Relaxed structures: CdAl2S4

In CdAl2S4, every Al atom was replaced by Sc or Ga. Each began in the structure of CdAl2S4, and the atoms and the lattice relaxed within its symmetry.

CdGa2S4 (I-4), relaxed in LDA (VASP):
{"group": "I-4", "cell": {"a": 5.439, "c": 10.108}, "sites": [["Cd", "2a", 0, 0, 0], ["Ga", "2b", 0, 0, 0.5], ["Ga", "2c", 0, 0.5, 0.25], ["S", "8g", 0.226, 0.2374, 0.6387]]}

CdGa2S4 (I-4), held on the lattice of CdAl2S4, relaxed in LDA (VASP):
{"group": "I-4", "cell": {"a": 5.448, "c": 10.094}, "sites": [["Cd", "2a", 0, 0, 0], ["Ga", "2b", 0, 0, 0.5], ["Ga", "2c", 0, 0.5, 0.25], ["S", "8g", 0.2263, 0.237, 0.6386]]}
